Relaxed structures: TiMo3CN3

The amount of F in TiMo3CN3 was varied, by putting it in place of one C atom (next to 3 Mo and 3 Ti) in cells of 48 and 32 atoms. In each cell the atoms and the lattice relaxed.

TiMo3CN3 (P3m1), relaxed in r2SCAN (VASP):
{"group": "P3m1", "cell": {"a": 2.88, "c": 22.465}, "sites": [["C", "1a", 0, 0, 0.4344], ["C", "1a", 0, 0, 0.9377], ["Mo", "1b", "1/3", "2/3", 0.0013], ["Mo", "1b", "1/3", "2/3", 0.1285], ["Mo", "1b", "1/3", "2/3", 0.4947], ["Mo", "1b", "1/3", "2/3", 0.6232], ["Mo", "1b", "1/3", "2/3", 0.7498], ["Mo", "1b", "1/3", "2/3", 0.8766], ["N", "1a", 0, 0, 0.3087], ["N", "1a", 0, 0, 0.8146], ["N", "1c", "2/3", "1/3", 0.0686], ["N", "1c", "2/3", "1/3", 0.1898], ["N", "1c", "2/3", "1/3", 0.5643], ["N", "1c", "2/3", "1/3", 0.6842], ["Ti", "1b", "1/3", "2/3", 0.252], ["Ti", "1b", "1/3", "2/3", 0.3714]]}

TiMo3CN3 (P3m1), relaxed in PBE (VASP):
{"group": "P3m1", "cell": {"a": 2.886, "c": 22.529}, "sites": [["C", "1a", 0, 0, 0.435], ["C", "1a", 0, 0, 0.9377], ["Mo", "1b", "1/3", "2/3", 0.0011], ["Mo", "1b", "1/3", "2/3", 0.1282], ["Mo", "1b", "1/3", "2/3", 0.4951], ["Mo", "1b", "1/3", "2/3", 0.6234], ["Mo", "1b", "1/3", "2/3", 0.7498], ["Mo", "1b", "1/3", "2/3", 0.8764], ["N", "1a", 0, 0, 0.3092], ["N", "1a", 0, 0, 0.8144], ["N", "1c", "2/3", "1/3", 0.0682], ["N", "1c", "2/3", "1/3", 0.189], ["N", "1c", "2/3", "1/3", 0.5645], ["N", "1c", "2/3", "1/3", 0.6846], ["Ti", "1b", "1/3", "2/3", 0.2519], ["Ti", "1b", "1/3", "2/3", 0.3715]]}

F substituting for C (next to 3 Mo and 3 Ti) in TiMo3CN3 (P3m1), 16.7% F, relaxed in r2SCAN (VASP):
{"group": "P31m", "cell": {"a": 4.986, "c": 22.589}, "sites": [["C", "1a", 0, 0, 0.9379], ["C", "2b", "1/3", "2/3", 0.4348], ["C", "2b", "1/3", "2/3", 0.9379], ["F", "1a", 0, 0, 0.4259], ["Mo", "3c", 0, 0.3331, 0.0012], ["Mo", "3c", 0, 0.3331, 0.7511], ["Mo", "3c", 0, 0.3333, 0.8771], ["Mo", "3c", 0, 0.3333, 0.1277], ["Mo", "3c", 0, 0.334, 0.6252], ["Mo", "3c", 0, 0.3686, 0.4992], ["N", "1a", 0, 0, 0.3095], ["N", "1a", 0, 0, 0.8151], ["N", "2b", "1/3", "2/3", 0.3078], ["N", "2b", "1/3", "2/3", 0.8153], ["N", "3c", 0, 0.6615, 0.5646], ["N", "3c", 0, 0.6664, 0.6851], ["N", "3c", 0, 0.6666, 0.0682], ["N", "3c", 0, 0.667, 0.1888], ["Ti", "3c", 0, 0.3331, 0.2503], ["Ti", "3c", 0, 0.3422, 0.3683]]}

F substituting for C (next to 3 Mo and 3 Ti) in TiMo3CN3 (P3m1), 16.7% F, relaxed in PBE (VASP):
{"group": "P31m", "cell": {"a": 4.998, "c": 22.646}, "sites": [["C", "1a", 0, 0, 0.0621], ["C", "2b", "1/3", "2/3", 0.0622], ["C", "2b", "1/3", "2/3", 0.5646], ["F", "1a", 0, 0, 0.5743], ["Mo", "3c", 0, 0.3331, 0.9991], ["Mo", "3c", 0, 0.3333, 0.1231], ["Mo", "3c", 0, 0.3333, 0.8727], ["Mo", "3c", 0, 0.3333, 0.2489], ["Mo", "3c", 0, 0.3338, 0.3745], ["Mo", "3c", 0, 0.368, 0.5003], ["N", "1a", 0, 0, 0.1852], ["N", "1a", 0, 0, 0.6901], ["N", "2b", "1/3", "2/3", 0.1849], ["N", "2b", "1/3", "2/3", 0.6917], ["N", "3c", 0, 0.6619, 0.4354], ["N", "3c", 0, 0.6663, 0.3145], ["N", "3c", 0, 0.6666, 0.9323], ["N", "3c", 0, 0.667, 0.8119], ["Ti", "3c", 0, 0.3334, 0.7497], ["Ti", "3c", 0, 0.3425, 0.6314]]}

F substituting for C (next to 3 Mo and 3 Ti) in TiMo3CN3 (P3m1), 25% F, relaxed in r2SCAN (VASP):
32
Lattice="2.8725 0 0 -1.4363 2.4877 0 0 0 47.1825" pbc="T T T"
N 1.436 0.829 0.959
Mo 0 1.658 2.304
N 1.436 0.829 3.694
Ti 0 1.658 5.075
N 0 0 6.422
Ti 0 1.658 7.733
F 0 0 9.037
Mo 0 1.658 12.867
N 1.436 0.829 14.22
Mo 0 1.658 15.655
N 1.436 0.829 17
Mo 0 1.658 18.495
N 0 0 19.935
Mo 0 1.658 21.338
C 0 0 22.71
Mo 0 1.658 24.141
N 1.436 0.829 25.654
Mo 0 1.658 27.002
N 1.436 0.829 28.379
Ti 0 1.658 29.778
N 0 0 31.055
Ti 0 1.658 32.463
C 0 0 33.881
Mo 0 1.658 35.235
N 1.436 0.829 36.802
Mo 0 1.658 38.126
N 1.436 0.829 39.496
Mo 0 1.658 40.973
N 0 0 42.429
Mo 0 1.658 43.824
C 0 0 45.198
Mo 0 1.658 46.63

F substituting for C (next to 3 Mo and 3 Ti) in TiMo3CN3 (P3m1), 25% F, relaxed in PBE (VASP):
32
Lattice="2.8795 0 0 -1.4398 2.4937 0 0 0 47.3599" pbc="T T T"
N 1.44 0.831 0.942
Mo 0 1.662 2.293
N 1.44 0.831 3.678
Ti 0 1.662 5.077
N 0 0 6.441
Ti 0 1.662 7.748
F 0 0 9.066
Mo 0 1.662 12.951
N 1.44 0.831 14.292
Mo 0 1.662 15.737
N 1.44 0.831 17.088
Mo 0 1.662 18.579
N 0 0 20.017
Mo 0 1.662 21.424
C 0 0 22.802
Mo 0 1.662 24.233
N 1.44 0.831 25.745
Mo 0 1.662 27.1
N 1.44 0.831 28.471
Ti 0 1.662 29.892
N 0 0 31.184
Ti 0 1.662 32.588
C 0 0 34.02
Mo 0 1.662 35.375
N 1.44 0.831 36.943
Mo 0 1.662 38.272
N 1.44 0.831 39.652
Mo 0 1.662 41.122
N 0 0 42.581
Mo 0 1.662 43.978
C 0 0 45.359
Mo 0 1.662 46.791
